Relaxed structures: TiNb2Ge2

Films of TiNb2Ge2 with (100) faces were cut to different thicknesses. Each has the bulk's composition, and bare surfaces. Indices refer to the conventional cell of the ordered crystal (P4/mbm). The in-plane lattice was held at the bulk's, and all atoms relaxed.

The (100) surface of TiNb2Ge2 (P4/mbm), 6.7 Å film, relaxed in r2SCAN (VASP):
10
Lattice="6.78 0 0 0 3.5669 0 0 0 18.6517" pbc="T T F"
Ge 0.892 0 6.601
Nb 5.583 1.783 6.702
Ti 3.437 0 7.605
Ge 5.918 0 8.573
Nb 1.121 1.783 8.787
Nb 4.511 1.783 9.865
Ge 2.528 0 10.079
Ti 0.047 0 11.046
Nb 2.193 1.783 11.95
Ge 4.282 0 12.051

The (100) surface of TiNb2Ge2 (P4/mbm), 6.7 Å film, relaxed in PBEsol (VASP):
10
Lattice="6.7439 0 0 0 3.5357 0 0 0 18.6517" pbc="T T F"
Ge 0.888 0 6.602
Nb 5.536 1.768 6.722
Ti 3.43 0 7.619
Ge 5.89 0 8.581
Nb 1.115 1.768 8.791
Nb 4.487 1.768 9.861
Ge 2.518 0 10.071
Ti 0.058 0 11.032
Nb 2.164 1.768 11.93
Ge 4.26 0 12.05

The (100) surface of TiNb2Ge2 (P4/mbm), 10.1 Å film, relaxed in r2SCAN (VASP):
15
Lattice="6.78 0 0 0 3.5669 0 0 0 22.0256" pbc="T T F"
Ge 0.878 0 6.588
Nb 5.525 1.783 6.684
Ti 3.393 0 7.599
Ge 5.89 0 8.53
Nb 1.094 1.783 8.79
Nb 4.528 1.783 9.877
Ge 2.49 0 10.093
Ti 0 0 11.013
Ge 4.29 0 11.933
Nb 2.252 1.783 12.148
Nb 5.686 1.783 13.235
Ge 0.89 0 13.495
Ti 3.387 0 14.426
Nb 1.255 1.783 15.342
Ge 5.902 0 15.437

The (100) surface of TiNb2Ge2 (P4/mbm), 10.1 Å film, relaxed in PBEsol (VASP):
15
Lattice="6.7439 0 0 0 3.5357 0 0 0 22.0256" pbc="T T F"
Ge 0.865 0 6.595
Nb 5.466 1.768 6.714
Ti 3.378 0 7.63
Ge 5.86 0 8.548
Nb 1.089 1.768 8.801
Nb 4.5 1.768 9.88
Ge 2.472 0 10.099
Ti 0 0 11.013
Ge 4.272 0 11.927
Nb 2.244 1.768 12.145
Nb 5.655 1.768 13.225
Ge 0.883 0 13.478
Ti 3.366 0 14.396
Nb 1.278 1.768 15.312
Ge 5.879 0 15.43

The (100) surface of TiNb2Ge2 (P4/mbm), 13.5 Å film, relaxed in r2SCAN (VASP):
20
Lattice="6.78 0 0 0 3.5669 0 0 0 25.3995" pbc="T T F"
Ge 0.904 0 6.584
Nb 5.54 1.783 6.676
Ti 3.41 0 7.586
Ge 5.906 0 8.515
Nb 1.107 1.783 8.794
Nb 4.549 1.783 9.865
Ge 2.507 0 10.082
Ti 0.014 0 10.998
Ge 4.306 0 11.906
Nb 2.267 1.783 12.146
Nb 5.657 1.783 13.254
Ge 0.916 0 13.493
Ti 3.404 0 14.401
Ge 5.897 0 15.318
Nb 1.159 1.783 15.534
Nb 4.497 1.783 16.605
Ge 2.516 0 16.884
Ti 0.02 0 17.813
Nb 2.15 1.783 18.723
Ge 4.294 0 18.816

The (100) surface of TiNb2Ge2 (P4/mbm), 13.5 Å film, relaxed in PBEsol (VASP):
20
Lattice="6.7439 0 0 0 3.5357 0 0 0 25.3995" pbc="T T F"
Ge 0.894 0 6.604
Nb 5.487 1.768 6.715
Ti 3.398 0 7.627
Ge 5.879 0 8.544
Nb 1.103 1.768 8.816
Nb 4.523 1.768 9.88
Ge 2.492 0 10.098
Ti 0.018 0 11.01
Ge 4.291 0 11.914
Nb 2.263 1.768 12.15
Nb 5.635 1.768 13.249
Ge 0.919 0 13.486
Ti 3.39 0 14.39
Ge 5.864 0 15.302
Nb 1.151 1.768 15.52
Nb 4.475 1.768 16.584
Ge 2.508 0 16.855
Ti 0.026 0 17.773
Nb 2.115 1.768 18.684
Ge 4.266 0 18.796
